Relaxed structures: BaYAgSe3

Films of BaYAgSe3 with (110) faces were cut to different thicknesses. Each has the bulk's composition, and bare surfaces. The in-plane lattice was held at the bulk's, and all atoms relaxed.

BaYAgSe3 (Cmcm), relaxed in r2SCAN+rVV10:
{"group": "Cmcm", "cell": {"a": 4.253, "b": 14.097, "c": 10.68}, "sites": [["Ag", "4c", 0, 0.4683, 0.75], ["Ba", "4c", 0, 0.2496, 0.25], ["Se", "4c", 0, 0.0787, 0.75], ["Se", "8f", 0, 0.3629, 0.5494], ["Y", "4a", 0, 0, 0]]}

The (110) surface of BaYAgSe3 (Cmcm), 4.0 Å film, relaxed in HSE06:
12
Lattice="10.7429 0 0 0 7.4229 0 0 0 16.7823" pbc="T T F"
Ag 8.057 7.33 6.791
Se 5.751 6.255 7.086
Se 10.363 6.255 7.086
Se 2.686 0.951 7.782
Ba 2.686 5.171 7.774
Y 0 1.234 8.391
Y 5.371 1.234 8.391
Se 8.057 1.518 9.001
Ba 8.057 4.721 9.008
Se 0.38 3.637 9.696
Se 4.992 3.637 9.696
Ag 2.686 2.561 9.991

The (110) surface of BaYAgSe3 (Cmcm), 4.0 Å film, relaxed in PBEsol:
12
Lattice="10.5731 0 0 0 7.2986 0 0 0 16.7823" pbc="T T F"
Ag 7.93 7.253 7.022
Se 5.678 6.109 7.101
Se 10.182 6.109 7.101
Se 2.643 0.984 7.591
Ba 2.643 5.093 7.711
Y 0 1.214 8.391
Y 5.287 1.214 8.391
Ba 7.93 4.633 9.072
Se 7.93 1.444 9.191
Se 0.391 3.617 9.681
Se 4.895 3.617 9.681
Ag 2.643 2.473 9.761

The (110) surface of BaYAgSe3 (Cmcm), 4.0 Å film, relaxed in r2SCAN:
12
Lattice="10.7495 0 0 0 7.4244 0 0 0 16.7823" pbc="T T F"
Ag 8.062 7.324 6.872
Se 5.756 6.251 7.075
Se 10.368 6.251 7.075
Se 2.687 0.978 7.717
Ba 2.687 5.174 7.743
Y 0 1.235 8.391
Y 5.375 1.235 8.391
Ba 8.062 4.719 9.04
Se 8.062 1.491 9.065
Se 0.381 3.642 9.707
Se 4.993 3.642 9.707
Ag 2.687 2.569 9.91

The (110) surface of BaYAgSe3 (Cmcm), 4.0 Å film, relaxed in r2SCAN+rVV10:
12
Lattice="10.681 0 0 0 7.3622 0 0 0 16.7823" pbc="T T F"
Ag 8.011 7.283 6.894
Se 5.721 6.184 7.069
Se 10.301 6.184 7.069
Se 2.67 1.008 7.653
Ba 2.67 5.117 7.715
Y 0 1.224 8.391
Y 5.341 1.224 8.391
Se 8.011 1.441 9.129
Ba 8.011 4.694 9.067
Se 0.381 3.627 9.714
Se 4.96 3.627 9.714
Ag 2.67 2.528 9.888

The (110) surface of BaYAgSe3 (Cmcm), 8.1 Å film, relaxed in HSE06:
24
Lattice="10.7429 0 0 0 7.4229 0 0 0 20.8124" pbc="T T F"
Ag 8.057 7.16 6.553
Se 5.723 6.198 6.991
Se 10.391 6.198 6.991
Ba 2.686 5.041 7.433
Se 8.057 2.1 7.883
Se 2.686 0.536 8.456
Y 5.471 0.999 8.566
Y 10.643 0.999 8.566
Ba 8.057 4.972 9.187
Se 0.539 3.712 9.702
Se 4.832 3.712 9.702
Ag 8.057 1.361 10.413
Ag 2.686 2.342 10.4
Se 5.911 7.414 11.111
Se 10.204 7.414 11.111
Ba 2.686 6.154 11.625
Y 0.1 2.704 12.246
Y 5.272 2.704 12.246
Se 8.057 3.167 12.357
Se 2.686 1.603 12.929
Ba 8.057 6.084 13.379
Se 0.352 4.927 13.821
Se 5.02 4.927 13.821
Ag 2.686 3.966 14.259

The (110) surface of BaYAgSe3 (Cmcm), 8.1 Å film, relaxed in PBEsol:
24
Lattice="10.5731 0 0 0 7.2986 0 0 0 20.8124" pbc="T T F"
Ag 7.93 7.092 6.814
Se 5.651 6.037 7.076
Se 10.208 6.037 7.076
Ba 2.643 4.925 7.456
Se 7.93 2.16 7.9
Se 2.643 0.559 8.413
Y 5.4 0.999 8.576
Y 10.46 0.999 8.576
Ba 7.93 4.927 9.335
Se 0.564 3.689 9.73
Se 4.722 3.689 9.73
Ag 7.93 1.393 10.398
Ag 2.643 2.248 10.415
Se 5.851 7.25 11.082
Se 10.009 7.25 11.082
Ba 2.643 6.012 11.477
Y 0.113 2.642 12.237
Y 5.173 2.642 12.237
Se 7.93 3.082 12.399
Se 2.643 1.481 12.913
Ba 7.93 6.014 13.356
Se 0.365 4.903 13.737
Se 4.922 4.903 13.737
Ag 2.643 3.848 13.999

The (110) surface of BaYAgSe3 (Cmcm), 8.1 Å film, relaxed in r2SCAN:
24
Lattice="10.7495 0 0 0 7.4244 0 0 0 20.8124" pbc="T T F"
Ag 8.062 7.166 6.654
Se 5.727 6.198 6.99
Se 10.397 6.198 6.99
Ba 2.687 5.036 7.424
Se 8.062 2.137 7.864
Se 2.687 0.558 8.442
Y 5.479 1.011 8.553
Y 10.645 1.011 8.553
Ba 8.062 4.989 9.234
Se 0.555 3.725 9.723
Se 4.82 3.725 9.723
Ag 8.062 1.378 10.386
Ag 2.687 2.326 10.427
Se 5.93 7.404 11.089
Se 10.194 7.404 11.089
Ba 2.687 6.139 11.578
Y 0.104 2.693 12.26
Y 5.27 2.693 12.26
Se 8.062 3.146 12.371
Se 2.687 1.566 12.948
Ba 8.062 6.092 13.388
Se 0.352 4.931 13.823
Se 5.022 4.931 13.823
Ag 2.687 3.962 14.159

The (110) surface of BaYAgSe3 (Cmcm), 8.1 Å film, relaxed in r2SCAN+rVV10:
24
Lattice="10.681 0 0 0 7.3622 0 0 0 20.8124" pbc="T T F"
Ag 8.011 7.121 6.694
Se 5.695 6.119 7.014
Se 10.326 6.119 7.014
Ba 2.67 4.966 7.433
Se 8.011 2.156 7.859
Se 2.67 0.579 8.404
Y 5.448 1.015 8.542
Y 10.574 1.015 8.542
Ba 8.011 4.971 9.284
Se 0.554 3.708 9.746
Se 4.786 3.708 9.746
Ag 8.011 1.392 10.376
Ag 2.67 2.281 10.436
Se 5.895 7.327 11.067
Se 10.127 7.327 11.067
Ba 2.67 6.064 11.529
Y 0.107 2.658 12.27
Y 5.233 2.658 12.27
Se 8.011 3.093 12.408
Se 2.67 1.517 12.953
Ba 8.011 6.069 13.379
Se 0.355 4.916 13.798
Se 4.986 4.916 13.798
Ag 2.67 3.914 14.118

The (110) surface of BaYAgSe3 (Cmcm), 12.1 Å film, relaxed in HSE06:
36
Lattice="10.7429 0 0 0 7.4229 0 0 0 24.8425" pbc="T T F"
Ag 8.057 7.163 6.5
Se 5.706 6.224 6.953
Se 10.408 6.224 6.953
Ba 2.686 4.982 7.388
Se 8.057 2.089 7.875
Se 2.686 0.472 8.431
Y 5.465 1.023 8.55
Y 10.65 1.023 8.55
Ba 8.057 5.01 9.117
Se 0.53 3.668 9.783
Se 4.842 3.668 9.783
Ag 2.686 2.306 10.343
Ag 8.057 1.381 10.434
Se 5.931 7.373 11.057
Se 10.184 7.373 11.057
Ba 2.686 5.975 11.359
Se 8.057 3.516 12.032
Y 0 2.469 12.421
Y 5.371 2.469 12.421
Se 2.686 1.421 12.81
Ba 8.057 6.386 13.484
Se 0.559 4.987 13.786
Se 4.812 4.987 13.786
Ag 2.686 3.556 14.409
Ag 8.057 2.631 14.499
Se 5.901 1.269 15.059
Se 10.213 1.269 15.059
Ba 2.686 7.35 15.726
Y 0.093 3.914 16.293
Y 5.278 3.914 16.293
Se 8.057 4.465 16.411
Se 2.686 2.848 16.967
Ba 8.057 7.379 17.455
Se 0.334 6.136 17.889
Se 5.037 6.136 17.889
Ag 2.686 5.198 18.343

The (110) surface of BaYAgSe3 (Cmcm), 12.1 Å film, relaxed in PBEsol:
36
Lattice="10.5731 0 0 0 7.2986 0 0 0 24.8425" pbc="T T F"
Ag 7.93 7.101 6.759
Se 5.629 6.073 7.047
Se 10.23 6.073 7.047
Ba 2.643 4.861 7.465
Se 7.93 2.131 7.935
Se 2.643 0.488 8.439
Y 5.39 1.015 8.593
Y 10.469 1.015 8.593
Ba 7.93 4.969 9.241
Se 0.53 3.649 9.823
Se 4.757 3.649 9.823
Ag 2.643 2.256 10.364
Ag 7.93 1.386 10.465
Se 5.856 7.217 11.076
Se 10.004 7.217 11.076
Ba 2.643 5.861 11.337
Se 7.93 3.479 12.054
Y 0 2.427 12.421
Y 5.287 2.427 12.421
Se 2.643 1.376 12.789
Ba 7.93 6.292 13.505
Se 0.57 4.936 13.767
Se 4.717 4.936 13.767
Ag 2.643 3.469 14.378
Ag 7.93 2.599 14.478
Se 5.816 1.205 15.02
Se 10.043 1.205 15.02
Ba 2.643 7.184 15.601
Y 0.104 3.839 16.249
Y 5.183 3.839 16.249
Se 7.93 4.366 16.403
Se 2.643 2.723 16.907
Ba 7.93 7.292 17.377
Se 0.343 6.08 17.795
Se 4.944 6.08 17.795
Ag 2.643 5.052 18.084

The (110) surface of BaYAgSe3 (Cmcm), 12.1 Å film, relaxed in r2SCAN:
36
Lattice="10.7495 0 0 0 7.4244 0 0 0 24.8425" pbc="T T F"
Ag 8.062 7.173 6.582
Se 5.71 6.227 6.943
Se 10.414 6.227 6.943
Ba 2.687 4.979 7.381
Se 8.062 2.119 7.862
Se 2.687 0.492 8.425
Y 5.471 1.033 8.536
Y 10.653 1.033 8.536
Ba 8.062 5.028 9.141
Se 0.534 3.682 9.785
Se 4.841 3.682 9.785
Ag 2.687 2.32 10.349
Ag 8.062 1.391 10.415
Se 5.943 7.373 11.045
Se 10.182 7.373 11.045
Ba 2.687 5.974 11.349
Se 8.062 3.512 12.037
Y 0 2.469 12.421
Y 5.375 2.469 12.421
Se 2.687 1.427 12.805
Ba 8.062 6.388 13.494
Se 0.568 4.989 13.798
Se 4.807 4.989 13.798
Ag 2.687 3.548 14.427
Ag 8.062 2.619 14.493
Se 5.909 1.256 15.057
Se 10.216 1.256 15.057
Ba 2.687 7.335 15.702
Y 0.096 3.905 16.306
Y 5.278 3.905 16.306
Se 8.062 4.446 16.417
Se 2.687 2.82 16.98
Ba 8.062 7.384 17.462
Se 0.335 6.135 17.9
Se 5.039 6.135 17.9
Ag 2.687 5.19 18.261

The (110) surface of BaYAgSe3 (Cmcm), 12.1 Å film, relaxed in r2SCAN+rVV10:
36
Lattice="10.681 0 0 0 7.3622 0 0 0 24.8425" pbc="T T F"
Ag 8.011 7.125 6.621
Se 5.676 6.149 6.97
Se 10.346 6.149 6.97
Ba 2.67 4.904 7.404
Se 8.011 2.125 7.872
Se 2.67 0.501 8.413
Y 5.439 1.028 8.542
Y 10.582 1.028 8.542
Ba 8.011 5.009 9.182
Se 0.527 3.667 9.802
Se 4.814 3.667 9.802
Ag 8.011 1.385 10.422
Ag 2.67 2.292 10.357
Se 5.905 7.295 11.047
Se 10.117 7.295 11.047
Ba 2.67 5.917 11.339
Se 8.011 3.492 12.041
Y 0 2.448 12.421
Y 5.341 2.448 12.421
Se 2.67 1.404 12.801
Ba 8.011 6.342 13.503
Se 0.564 4.964 13.795
Se 4.776 4.964 13.795
Ag 2.67 3.512 14.42
Ag 8.011 2.605 14.485
Se 5.867 1.23 15.041
Se 10.154 1.23 15.041
Ba 2.67 7.25 15.661
Y 0.099 3.869 16.301
Y 5.242 3.869 16.301
Se 8.011 4.396 16.43
Se 2.67 2.772 16.97
Ba 8.011 7.355 17.439
Se 0.335 6.111 17.872
Se 5.005 6.111 17.872
Ag 2.67 5.134 18.221
